Mn2ZnS3 (C2/c)

Mn2ZnS3 was built from Mn2ZnS3 (C2/m; itself made from MnS by substitution) by rearranging the Mn and Zn atoms into a pattern of space group C2/c.

We optimised the atoms and lattice with plane-wave PBEsol in our DFT code, keeping the symmetry. We then ran r2SCAN (our DFT code) on the result. For comparison we relaxed it with the machine-learned potential PET-OMat-S.

Computing times, on virtual CPUs of a shared Intel Xeon (Granite Rapids) server
Method | k-points | One run
PBEsol (our DFT code) | 5×6×6 | 2 min on 4 CPUs
r2SCAN (our DFT code) | 5×6×6 | 1.7 min on 6 CPUs
HSE03 (VASP) | 3×3×3 | not given
PET-OMat-S | n/a | under 1 s on 1 CPU
One run is the wall time to compute the 12-atom cell from scratch, at fixed geometry with those k-points, plus any analysis of its bands, orbitals and charges, which differs between methods.

The formation energy's elemental references include antiferromagnetic fcc Mn and the S8 molecule. Bulk Mn2ZnS3 (C2/c order) was computed with parallel spins. At its relaxed geometry under PBEsol, the lower of two antiparallel starts ends about 125 meV per magnetic atom lower, so the moment, gap and stability given are not the ground state's. The k-mesh alone can make changes of about 3% in the density of states, so its trend here is hardly resolved.

The crystal is monoclinic (C2/c). Its primitive cell in extended XYZ format, in Å:
12
Lattice="-2.1 -3.5063 4.5342 2.1702 -3.5648 -4.547 3.6989 1.8258 4.5227" pbc="T T T"
S 1.656 -5.273 0.725
S 1.606 -1.769 0.763
S 1.118 -3.534 -2.289
S -1.032 -3.537 2.283
S 2.126 0.044 3.772
S 2.161 -3.492 3.766
Mn 3.183 0.029 1.496
Mn 3.24 -3.506 1.501
Mn 2.677 -1.768 -1.525
Mn 0.047 -3.535 -0.001
Zn 0.538 -1.739 3.014
Zn 0.015 0 0.007

Method | Formation energy (eV/atom) | Spin moment per atom (μB) | Volume per atom (Å³) | Bulk modulus (GPa)
PBEsol | −0.473 | 1.46 | 15.63 | n/a
PET-OMat-S | −0.512 | n/a | 17.17 | 62
r2SCAN | n/a | 1.65 | n/a | n/a

It has no band gap in PBEsol, and the states at the Fermi level are mainly Mn d.

At 0 K, PET-OMat-S finds no imaginary vibration at the zone centre.